Relaxed structures: CdTe

One point defect at a time was put into CdTe: Cd vacancy; Te vacancy; Cd interstitial. The perfect cell has 32 atoms. Its lattice was held, and the atoms relaxed.

A neutral Cd vacancy in CdTe (F-43m), 32-atom cell, spin-polarized, relaxed in PBE (VASP):
{"group": "I-43m", "cell": {"a": 13.239}, "sites": [["Cd", "6b", 0, 0, 0.5], ["Cd", "24g", 0.0054, 0.2456, 0.7544], ["Te", "8c", 0.1147, 0.1147, 0.8853], ["Te", "24g", 0.1255, 0.1255, 0.3735]]}

A neutral Te vacancy in CdTe (F-43m), 32-atom cell, relaxed in PBE (VASP):
{"group": "Fmm2", "cell": {"a": 18.723, "b": 18.723, "c": 13.239}, "sites": [["Cd", "8c", 0, 0.1275, 0.1268], ["Cd", "8c", 0, 0.151, 0.5979], ["Cd", "8d", 0.0765, 0, 0.8686], ["Cd", "8d", 0.1302, 0, 0.3663], ["Cd", "16e", 0.1299, 0.2457, 0.8786], ["Cd", "16e", 0.2474, 0.1187, 0.1307], ["Te", "4a", 0, 0, 0.2499], ["Te", "8b", 0.25, 0.25, 0.2461], ["Te", "8c", 0, 0.249, 0.7578], ["Te", "8d", 0.2335, 0, 0.7624], ["Te", "16e", 0.1242, 0.1209, 0.0011], ["Te", "16e", 0.1289, 0.1244, 0.4972]]}

A neutral Cd interstitial in CdTe (F-43m), 32-atom cell, relaxed in PBE (VASP):
{"group": "I-43m", "cell": {"a": 13.239}, "sites": [["Cd", "2a", 0, 0, 0], ["Cd", "8c", 0.1292, 0.1292, 0.8708], ["Cd", "24g", 0.1219, 0.3747, 0.6253], ["Te", "8c", 0.2478, 0.2478, 0.2478], ["Te", "12d", 0, 0.25, 0.5], ["Te", "12e", 0, 0, 0.2565]]}
